Relaxed structures: CuSnF6

In CuSnF6, every Sn atom was replaced by Ti or Pb. Each began in the structure of CuSnF6, and the atoms and the lattice relaxed within its symmetry.

CuTiF6 (P-1), spin-polarized, relaxed in PBEsol:
{"group": "P-1", "cell": {"a": 5.091, "b": 5.232, "c": 5.298, "alpha": 62.05, "beta": 89.87, "gamma": 61.74}, "sites": [["Cu", "1a", 0, 0, 0], ["F", "2i", 0.1586, 0.0961, 0.2497], ["F", "2i", 0.2492, 0.1002, 0.7453], ["F", "2i", 0.3787, 0.4507, 0.2736], ["Ti", "1f", 0.5, 0, 0.5]]}

CuTiF6 (P-1), held on the lattice of CuSnF6, spin-polarized, relaxed in PBEsol:
{"group": "P-1", "cell": {"a": 5.105, "b": 5.197, "c": 5.41, "alpha": 62.75, "beta": 89.77, "gamma": 62.12}, "sites": [["Cu", "1a", 0, 0, 0], ["F", "2i", 0.1735, 0.0824, 0.25], ["F", "2i", 0.2436, 0.0945, 0.7404], ["F", "2i", 0.3725, 0.4505, 0.2797], ["Ti", "1f", 0.5, 0, 0.5]]}
